Crystal record: CoPt12Pd3 (P4/mmm)

The starting structure is a calculated one from the Alexandria database (agm005874019).

How was it computed?
The geometry is from PBEsol (VASP, 520 eV cutoff) under symmetry constraints. Single-point runs followed with r2SCAN (VASP). Values from the machine-learned potential MACE-MPA-0 follow a separate relaxation.

Computing times, on virtual CPUs of a shared AMD EPYC server
Method | k-points | One run
PBEsol (VASP) | 8×8×2 | not given
r2SCAN (VASP) | 8×8×2 | not given
MACE-MPA-0 | n/a | under 1 s on 1 CPU
PBEsol+DMFT (w2dynamics) | 10×10×2 | 24 min on 16 CPUs
One run is the wall time to compute the 16-atom cell from scratch, at fixed geometry with those k-points, plus any analysis of its bands, orbitals and charges, which differs between methods. DMFT's k-points and times are for primitive cells, which can have fewer atoms, and one run covers its bands and all the iterations of its loop.

The density of states is a broadened average over interpolated bands, and can be 20% or more from the value at the Fermi level itself. The spins were started parallel, and another order may lie lower.

Where are the atoms?
data_CoPt12Pd3
_symmetry_space_group_name_H-M 'P4/mmm'
_symmetry_Int_Tables_number 123
_cell_length_a 3.878
_cell_length_b 3.878
_cell_length_c 15.585
_cell_angle_alpha 90
_cell_angle_beta 90
_cell_angle_gamma 90
loop_
_atom_site_label
_atom_site_fract_x
_atom_site_fract_y
_atom_site_fract_z
Co1 0 0 0
Pd1 0 0 0.5
Pd2 0 0 0.2473
Pt1 0.5 0.5 0
Pt2 0.5 0.5 0.5
Pt3 0.5 0.5 0.247
Pt4 0 0.5 0.1198
Pt5 0 0.5 0.3739

What does the calculation predict?
Property | Method and value
Spin moment per atom (μB) | PBEsol gives 0.25, r2SCAN gives 0.33
Volume per atom (Å³) | PBEsol gives 14.65, MACE-MPA-0 gives 15.33
Bulk modulus (GPa) | MACE-MPA-0 gives 234
Density of states within 0.4 eV of E_F (states/eV per atom) | PBEsol gives 1.43, r2SCAN gives 1.26

It has no band gap in PBEsol, and the states at the Fermi level are mainly Pt d. Dynamical mean-field theory (PBEsol+DMFT in w2dynamics; U = 7.3 eV and J = 0.88 eV on Co d; U = 5.1 eV and J = 0.7 eV on Pd d) describes the paramagnet at 600 K. Such results depend on U and J. The paramagnet is a metal whose carriers scatter off the localised d electrons of Co, so no mass enhancement is given. It has unscreened d moments of up to 1.8 μB.

What is known of its stability?
At 0 K, MACE-MPA-0 finds no imaginary vibration in a supercell of 64 atoms.